Relaxed structures: In4SbSe3

Films of In4SbSe3 with (100) faces were cut to different thicknesses. Each has the bulk's composition, and bare surfaces. The in-plane lattice was held at the bulk's, and all atoms relaxed.

In4SbSe3 (I4/mmm), relaxed in r2SCAN+D3(BJ):
{"group": "I4/mmm", "cell": {"a": 5.896, "c": 11.66}, "sites": [["In", "4c", 0, 0.5, 0], ["In", "4e", 0, 0, 0.2541], ["Sb", "2a", 0, 0, 0], ["Se", "2b", 0, 0, 0.5], ["Se", "4d", 0, 0.5, 0.25]]}

The (100) surface of In4SbSe3 (I4/mmm), 5.9 Å film, relaxed in r2SCAN:
16
Lattice="11.727 0 0 0 5.9338 0 0 0 15.9411" pbc="T T F"
Sb 5.864 2.967 5.896
Se 2.717 0 6.474
In 5.864 0 6.496
Se 9.01 0 6.474
Se 0 2.967 6.591
In 2.874 2.967 6.674
In 8.853 2.967 6.674
In 0 0 7.118
In 5.864 2.967 8.823
In 2.99 0 9.267
In 8.737 0 9.267
Se 5.864 0 9.351
In 0 2.967 9.445
Se 3.147 2.967 9.467
Se 8.58 2.967 9.467
Sb 0 0 10.045

The (100) surface of In4SbSe3 (I4/mmm), 5.9 Å film, relaxed in PBEsol:
16
Lattice="11.6207 0 0 0 5.8822 0 0 0 15.9411" pbc="T T F"
Sb 5.81 2.941 5.929
Se 2.745 0 6.462
Se 8.876 0 6.462
Se 0 2.941 6.541
In 5.81 0 6.573
In 2.858 2.941 6.705
In 8.763 2.941 6.705
In 0 0 7.085
In 5.81 2.941 8.856
In 2.953 0 9.236
In 8.668 0 9.236
Se 5.81 0 9.4
In 0 2.941 9.368
Se 3.066 2.941 9.479
Se 8.555 2.941 9.479
Sb 0 0 10.012

The (100) surface of In4SbSe3 (I4/mmm), 5.9 Å film, relaxed in r2SCAN+D3(BJ):
16
Lattice="11.6604 0 0 0 5.8958 0 0 0 15.9411" pbc="T T F"
Sb 5.83 2.948 5.899
Se 2.719 0 6.474
In 5.83 0 6.51
Se 8.942 0 6.474
Se 0 2.948 6.577
In 2.861 2.948 6.673
In 8.799 2.948 6.673
In 0 0 7.109
In 5.83 2.948 8.832
In 2.969 0 9.268
In 8.691 0 9.268
Se 5.83 0 9.364
In 0 2.948 9.431
Se 3.112 2.948 9.467
Se 8.549 2.948 9.467
Sb 0 0 10.042

The (100) surface of In4SbSe3 (I4/mmm), 8.8 Å film, relaxed in r2SCAN:
24
Lattice="11.727 0 0 0 5.9338 0 0 0 18.8822" pbc="T T F"
Se 0 2.967 6.234
In 0 0 6.502
Se 2.902 0 6.518
Se 8.825 0 6.518
In 2.822 2.967 6.546
Sb 5.864 2.967 6.489
In 8.905 2.967 6.546
In 5.864 0 6.566
Sb 0 0 9.441
In 2.952 0 9.441
Se 5.864 0 9.441
In 8.775 0 9.441
In 0 2.967 9.441
Se 2.97 2.967 9.441
In 5.864 2.967 9.441
Se 8.757 2.967 9.441
In 5.864 0 12.316
In 2.822 2.967 12.336
In 8.905 2.967 12.336
In 0 0 12.38
Se 2.902 0 12.365
Se 8.825 0 12.365
Sb 5.864 2.967 12.394
Se 0 2.967 12.649

The (100) surface of In4SbSe3 (I4/mmm), 8.8 Å film, relaxed in PBEsol:
24
Lattice="11.6207 0 0 0 5.8822 0 0 0 18.8822" pbc="T T F"
Se 0 2.941 6.265
In 0 0 6.52
Se 2.881 0 6.524
Se 8.74 0 6.524
Sb 5.81 2.941 6.512
In 5.81 0 6.59
In 2.794 2.941 6.578
In 8.827 2.941 6.578
Sb 0 0 9.441
In 2.935 0 9.441
Se 5.81 0 9.441
In 8.686 0 9.441
In 0 2.941 9.441
Se 2.938 2.941 9.441
In 5.81 2.941 9.441
Se 8.683 2.941 9.441
In 5.81 0 12.292
In 2.794 2.941 12.304
In 8.827 2.941 12.304
In 0 0 12.362
Se 2.881 0 12.358
Se 8.74 0 12.358
Sb 5.81 2.941 12.371
Se 0 2.941 12.617

The (100) surface of In4SbSe3 (I4/mmm), 8.8 Å film, relaxed in r2SCAN+D3(BJ):
24
Lattice="11.6604 0 0 0 5.8958 0 0 0 18.8822" pbc="T T F"
Se 0 2.948 6.244
In 0 0 6.509
Se 2.887 0 6.522
Se 8.773 0 6.522
Sb 5.83 2.948 6.49
In 5.83 0 6.571
In 2.809 2.948 6.552
In 8.851 2.948 6.552
Sb 0 0 9.441
In 2.938 0 9.441
Se 5.83 0 9.441
In 8.723 0 9.441
In 0 2.948 9.441
Se 2.953 2.948 9.441
In 5.83 2.948 9.441
Se 8.707 2.948 9.441
In 5.83 0 12.312
In 2.809 2.948 12.33
In 8.851 2.948 12.33
In 0 0 12.373
Se 2.887 0 12.36
Se 8.773 0 12.36
Sb 5.83 2.948 12.392
Se 0 2.948 12.638

The (100) surface of In4SbSe3 (I4/mmm), 11.8 Å film, relaxed in r2SCAN:
32
Lattice="11.727 0 0 0 5.9338 0 0 0 21.8233" pbc="T T F"
Sb 5.864 2.967 6.118
Se 2.834 0 6.383
Se 8.893 0 6.383
Se 0 2.967 6.377
In 5.864 0 6.464
In 2.861 2.967 6.556
In 8.866 2.967 6.556
In 0 0 6.69
In 5.864 2.967 9.095
In 2.966 0 9.22
In 8.761 0 9.22
Se 5.864 0 9.31
In 0 2.967 9.314
Se 2.984 2.967 9.348
Se 8.743 2.967 9.348
Sb 0 0 9.688
Sb 5.864 2.967 12.136
Se 2.88 0 12.475
In 5.864 0 12.509
Se 8.847 0 12.475
Se 0 2.967 12.513
In 2.897 2.967 12.604
In 8.83 2.967 12.604
In 0 0 12.728
In 5.864 2.967 15.133
In 3.003 0 15.267
In 8.724 0 15.267
Se 5.864 0 15.447
In 0 2.967 15.359
Se 3.03 2.967 15.44
Se 8.697 2.967 15.44
Sb 0 0 15.706

The (100) surface of In4SbSe3 (I4/mmm), 11.8 Å film, relaxed in PBEsol:
32
Lattice="11.6207 0 0 0 5.8822 0 0 0 21.8233" pbc="T T F"
Sb 5.81 2.941 6.12
Se 2.827 0 6.415
Se 8.794 0 6.415
Se 0 2.941 6.398
In 5.81 0 6.537
In 2.838 2.941 6.612
In 8.783 2.941 6.612
In 0 0 6.735
In 5.81 2.941 9.079
In 2.945 0 9.243
In 8.676 0 9.243
In 0 2.941 9.305
Se 5.81 0 9.361
Se 2.952 2.941 9.388
Se 8.669 2.941 9.388
Sb 0 0 9.718
Sb 5.81 2.941 12.105
Se 2.859 0 12.435
Se 8.762 0 12.435
In 5.81 0 12.518
Se 0 2.941 12.462
In 2.866 2.941 12.581
In 8.755 2.941 12.581
In 0 0 12.744
In 5.81 2.941 15.088
In 2.973 0 15.211
In 8.648 0 15.211
In 0 2.941 15.286
Se 5.81 0 15.425
Se 2.983 2.941 15.408
Se 8.637 2.941 15.408
Sb 0 0 15.704

The (100) surface of In4SbSe3 (I4/mmm), 11.8 Å film, relaxed in r2SCAN+D3(BJ):
32
Lattice="11.6604 0 0 0 5.8958 0 0 0 21.8233" pbc="T T F"
Sb 5.83 2.948 6.125
Se 2.823 0 6.406
Se 8.837 0 6.406
Se 0 2.948 6.393
In 5.83 0 6.491
In 2.846 2.948 6.575
In 8.815 2.948 6.575
In 0 0 6.71
In 5.83 2.948 9.099
In 2.95 0 9.246
In 8.71 0 9.246
Se 5.83 0 9.332
In 0 2.948 9.329
Se 2.965 2.948 9.367
Se 8.695 2.948 9.367
Sb 0 0 9.694
Sb 5.83 2.948 12.129
Se 2.865 0 12.456
In 5.83 0 12.494
Se 8.795 0 12.456
Se 0 2.948 12.492
In 2.88 2.948 12.577
In 8.78 2.948 12.577
In 0 0 12.724
In 5.83 2.948 15.113
In 2.984 0 15.248
In 8.676 0 15.248
In 0 2.948 15.332
Se 5.83 0 15.431
Se 3.007 2.948 15.417
Se 8.653 2.948 15.417
Sb 0 0 15.698

The (100) surface of In4SbSe3 (I4/mmm), 14.7 Å film, relaxed in r2SCAN:
40
Lattice="11.727 0 0 0 5.9338 0 0 0 24.7644" pbc="T T F"
Se 0 2.967 6.276
Sb 5.864 2.967 6.32
In 0 0 6.521
Se 2.891 0 6.468
In 5.864 0 6.523
Se 8.836 0 6.468
In 2.85 2.967 6.563
In 8.877 2.967 6.563
In 2.967 0 9.338
In 8.76 0 9.338
In 0 2.967 9.308
In 5.864 2.967 9.296
Se 5.864 0 9.415
Se 2.96 2.967 9.4
Se 8.767 2.967 9.4
Sb 0 0 9.491
In 0 0 12.382
Se 2.934 0 12.382
In 5.864 0 12.382
Se 8.793 0 12.382
Se 0 2.967 12.382
In 2.866 2.967 12.382
Sb 5.864 2.967 12.382
In 8.861 2.967 12.382
Sb 0 0 15.273
Se 5.864 0 15.35
In 2.967 0 15.426
In 8.76 0 15.426
Se 2.96 2.967 15.364
Se 8.767 2.967 15.364
In 0 2.967 15.456
In 5.864 2.967 15.469
In 0 0 18.244
In 5.864 0 18.242
In 2.85 2.967 18.201
In 8.877 2.967 18.201
Se 2.891 0 18.296
Se 8.836 0 18.296
Sb 5.864 2.967 18.445
Se 0 2.967 18.488

The (100) surface of In4SbSe3 (I4/mmm), 14.7 Å film, relaxed in PBEsol:
40
Lattice="11.6207 0 0 0 5.8822 0 0 0 24.7644" pbc="T T F"
Se 0 2.941 6.325
Sb 5.81 2.941 6.364
Se 2.873 0 6.517
Se 8.748 0 6.517
In 0 0 6.561
In 5.81 0 6.586
In 2.822 2.941 6.624
In 8.799 2.941 6.624
In 0 2.941 9.331
In 5.81 2.941 9.319
In 2.949 0 9.373
In 8.672 0 9.373
Se 2.93 2.941 9.438
Se 8.69 2.941 9.438
Sb 0 0 9.511
Se 5.81 0 9.453
In 0 0 12.382
Se 2.907 0 12.382
In 5.81 0 12.382
Se 8.714 0 12.382
Se 0 2.941 12.382
In 2.832 2.941 12.382
Sb 5.81 2.941 12.382
In 8.789 2.941 12.382
Sb 0 0 15.253
Se 5.81 0 15.311
Se 2.93 2.941 15.327
Se 8.69 2.941 15.327
In 2.949 0 15.392
In 8.672 0 15.392
In 0 2.941 15.434
In 5.81 2.941 15.445
In 2.822 2.941 18.14
In 8.799 2.941 18.14
In 0 0 18.203
Se 2.873 0 18.247
In 5.81 0 18.178
Se 8.748 0 18.247
Se 0 2.941 18.439
Sb 5.81 2.941 18.4

The (100) surface of In4SbSe3 (I4/mmm), 14.7 Å film, relaxed in r2SCAN+D3(BJ):
40
Lattice="11.6604 0 0 0 5.8958 0 0 0 24.7644" pbc="T T F"
Se 0 2.948 6.295
Sb 5.83 2.948 6.336
In 0 0 6.542
Se 2.877 0 6.491
Se 8.783 0 6.491
In 5.83 0 6.551
In 2.835 2.948 6.585
In 8.826 2.948 6.585
In 0 2.948 9.327
In 5.83 2.948 9.31
In 2.951 0 9.359
Se 5.83 0 9.433
In 8.709 0 9.359
Se 2.944 2.948 9.417
Se 8.716 2.948 9.417
Sb 0 0 9.501
In 0 0 12.382
Se 2.915 0 12.382
In 5.83 0 12.382
Se 8.745 0 12.382
Se 0 2.948 12.382
In 2.85 2.948 12.382
Sb 5.83 2.948 12.382
In 8.81 2.948 12.382
Sb 0 0 15.263
Se 5.83 0 15.331
Se 2.944 2.948 15.347
Se 8.716 2.948 15.347
In 2.951 0 15.405
In 8.709 0 15.405
In 0 2.948 15.437
In 5.83 2.948 15.455
In 0 0 18.222
In 5.83 0 18.214
In 2.835 2.948 18.179
In 8.826 2.948 18.179
Se 2.877 0 18.274
Se 8.783 0 18.274
Sb 5.83 2.948 18.429
Se 0 2.948 18.469
